Relaxed structures: Hf2ZrCN

Biaxial strain was applied to Hf2ZrCN in the (0001) plane. Positive strain is tensile. Indices refer to the conventional cell of the ordered crystal (R3m). The atoms and the rest of the lattice relaxed, so that the only stress is the imposed one.

Hf2ZrCN (R3m), relaxed in SCAN (VASP):
{"group": "R3m", "cell": {"a": 3.262, "c": 23.633}, "sites": [["C", "3a", 0, 0, 0.5049], ["Hf", "3a", 0, 0, 0.0036], ["Hf", "3a", 0, 0, 0.2202], ["N", "3a", 0, 0, 0.3828], ["Zr", "3a", 0, 0, 0.7774]]}

Hf2ZrCN (R3m), -0.5% biaxial strain in the (0001) plane, relaxed in r2SCAN (VASP):
{"group": "R3m", "cell": {"a": 3.258, "c": 23.833}, "sites": [["C", "3a", 0, 0, 0.4955], ["Hf", "3a", 0, 0, 0.7799], ["Hf", "3a", 0, 0, 0.9964], ["N", "3a", 0, 0, 0.6168], ["Zr", "3a", 0, 0, 0.2225]]}

Hf2ZrCN (R3m), -0.5% biaxial strain in the (0001) plane, relaxed in PBEsol (VASP):
{"group": "R3m", "cell": {"a": 3.231, "c": 23.651}, "sites": [["C", "3a", 0, 0, 0.5042], ["Hf", "3a", 0, 0, 0.0031], ["Hf", "3a", 0, 0, 0.2205], ["N", "3a", 0, 0, 0.384], ["Zr", "3a", 0, 0, 0.7771]]}

Hf2ZrCN (R3m), -0.5% biaxial strain in the (0001) plane, relaxed in SCAN (VASP):
{"group": "R3m", "cell": {"a": 3.246, "c": 23.696}, "sites": [["C", "3a", 0, 0, 0.5049], ["Hf", "3a", 0, 0, 0.0033], ["Hf", "3a", 0, 0, 0.2203], ["N", "3a", 0, 0, 0.383], ["Zr", "3a", 0, 0, 0.7773]]}

Hf2ZrCN (R3m), -1% biaxial strain in the (0001) plane, relaxed in r2SCAN (VASP):
{"group": "R3m", "cell": {"a": 3.241, "c": 23.896}, "sites": [["C", "3a", 0, 0, 0.4955], ["Hf", "3a", 0, 0, 0.7798], ["Hf", "3a", 0, 0, 0.9967], ["N", "3a", 0, 0, 0.6166], ["Zr", "3a", 0, 0, 0.2225]]}

Hf2ZrCN (R3m), -1% biaxial strain in the (0001) plane, relaxed in PBEsol (VASP):
{"group": "R3m", "cell": {"a": 3.215, "c": 23.725}, "sites": [["C", "3a", 0, 0, 0.5042], ["Hf", "3a", 0, 0, 0.0028], ["Hf", "3a", 0, 0, 0.2207], ["N", "3a", 0, 0, 0.3842], ["Zr", "3a", 0, 0, 0.7771]]}

Hf2ZrCN (R3m), -1% biaxial strain in the (0001) plane, relaxed in SCAN (VASP):
{"group": "R3m", "cell": {"a": 3.23, "c": 23.764}, "sites": [["C", "3a", 0, 0, 0.5049], ["Hf", "3a", 0, 0, 0.003], ["Hf", "3a", 0, 0, 0.2204], ["N", "3a", 0, 0, 0.3832], ["Zr", "3a", 0, 0, 0.7773]]}

Hf2ZrCN (R3m), -1.5% biaxial strain in the (0001) plane, relaxed in r2SCAN (VASP):
{"group": "R3m", "cell": {"a": 3.225, "c": 23.962}, "sites": [["C", "3a", 0, 0, 0.5045], ["Hf", "3a", 0, 0, 0.003], ["Hf", "3a", 0, 0, 0.2204], ["N", "3a", 0, 0, 0.3836], ["Zr", "3a", 0, 0, 0.7774]]}

Hf2ZrCN (R3m), -1.5% biaxial strain in the (0001) plane, relaxed in PBEsol (VASP):
{"group": "R3m", "cell": {"a": 3.199, "c": 23.799}, "sites": [["C", "3a", 0, 0, 0.4959], ["Hf", "3a", 0, 0, 0.7791], ["Hf", "3a", 0, 0, 0.9975], ["N", "3a", 0, 0, 0.6157], ["Zr", "3a", 0, 0, 0.2229]]}

Hf2ZrCN (R3m), -1.5% biaxial strain in the (0001) plane, relaxed in SCAN (VASP):
{"group": "R3m", "cell": {"a": 3.213, "c": 23.835}, "sites": [["C", "3a", 0, 0, 0.5049], ["Hf", "3a", 0, 0, 0.0027], ["Hf", "3a", 0, 0, 0.2206], ["N", "3a", 0, 0, 0.3834], ["Zr", "3a", 0, 0, 0.7773]]}

Hf2ZrCN (R3m), -1.5% biaxial strain in the (0001) plane, other dimensions held, relaxed in r2SCAN (VASP):
{"group": "R3m", "cell": {"a": 3.225, "c": 23.778}, "sites": [["C", "3a", 0, 0, 0.5046], ["Hf", "3a", 0, 0, 0.0029], ["Hf", "3a", 0, 0, 0.2206], ["N", "3a", 0, 0, 0.3835], ["Zr", "3a", 0, 0, 0.7774]]}

Hf2ZrCN (R3m), -1.5% biaxial strain in the (0001) plane, other dimensions held, relaxed in PBEsol (VASP):
{"group": "R3m", "cell": {"a": 3.199, "c": 23.581}, "sites": [["C", "3a", 0, 0, 0.4958], ["Hf", "3a", 0, 0, 0.7788], ["Hf", "3a", 0, 0, 0.9977], ["N", "3a", 0, 0, 0.6158], ["Zr", "3a", 0, 0, 0.223]]}

Hf2ZrCN (R3m), -1.5% biaxial strain in the (0001) plane, other dimensions held, relaxed in SCAN (VASP):
{"group": "R3m", "cell": {"a": 3.213, "c": 23.633}, "sites": [["C", "3a", 0, 0, 0.505], ["Hf", "3a", 0, 0, 0.0026], ["Hf", "3a", 0, 0, 0.2208], ["N", "3a", 0, 0, 0.3833], ["Zr", "3a", 0, 0, 0.7772]]}
